Orthorhombic Ca3Te2Se from first principles

This crystal was built from Mg3S2Se (Immm) by replacing S by Te, then replacing Mg by Ca.

Our DFT code relaxed the cell in r2SCAN, with our DFT code's soft PAW datasets, plane waves to 500 eV, Gaussian smearing of 0.1 eV. That geometry also served for the hybrid DD-RSH-CAM+SOC (our DFT code). A copy was also relaxed with the hybrid HSE06 (our DFT code) and PBEsol (our DFT code).

Computing times, on virtual CPUs of a shared AMD EPYC server
Method | k-points | One run
r2SCAN (our DFT code) | 9×9×9 | 2.4 min on 1 CPU
r2SCAN (VASP) | 9×9×9 | not given
PBEsol (our DFT code) | 9×9×9 | 68 s on 1 CPU
DD-RSH-CAM+SOC (our DFT code) | 5×5×5 | 3.3 min on 8 CPUs
HSE06 (our DFT code) | 9×9×9 | 44 s on 16 CPUs
One run is the wall time to compute the 6-atom cell from scratch, at fixed geometry with those k-points, plus any analysis of its bands, orbitals and charges, which differs between methods. One run of DD-RSH-CAM+SOC (our DFT code) leaves out the run for its permittivity.

DD-RSH-CAM is a range-separated dielectric-dependent hybrid on PBE, with full exact exchange at short range and a share 1/ε∞ at long range. Its range is here the published mean, and isn't fitted. By the cell's electronic permittivity in r2SCAN, 1/ε∞ is 17.7%.

Property | Method and value
Band gap (eV) | r2SCAN gives 1.97, HSE06 gives 2.37, PBEsol gives 1.36, DD-RSH-CAM+SOC gives 2.57
Formation energy (eV/atom) | r2SCAN gives −2.036, HSE06 gives −1.947, PBEsol gives −1.771
Volume per atom (Å³) | r2SCAN gives 30.33, HSE06 gives 30.35, PBEsol gives 29.17
Bulk modulus (GPa) | HSE06 gives 42, PBEsol gives 44
Harmonic-mean hole mass (m_e) | r2SCAN gives 0.38, HSE06 gives 0.35, PBEsol gives 0.33
Shear modulus (GPa) | HSE06 gives 28, PBEsol gives 28
Debye temperature from elasticity (K) | HSE06 gives 275, PBEsol gives 273

In r2SCAN the gap is indirect; the valence edge is mainly Te p; the conduction edge is mainly Ca d.

At 0 K, r2SCAN finds no imaginary vibration at the zone centre.

data_Ca3Te2Se
_symmetry_space_group_name_H-M 'Immm'
_symmetry_Int_Tables_number 71
_cell_length_a 4.393
_cell_length_b 6.256
_cell_length_c 13.246
_cell_angle_alpha 90
_cell_angle_beta 90
_cell_angle_gamma 90
loop_
_atom_site_label
_atom_site_fract_x
_atom_site_fract_y
_atom_site_fract_z
Ca1 0 0 0
Ca2 0 0 0.345
Te1 0.5 0 0.169
Se1 0 0.5 0

Ca has 2 Se at 3.01 to 3.13 and 4 Te at 3.13 to 3.20 Å.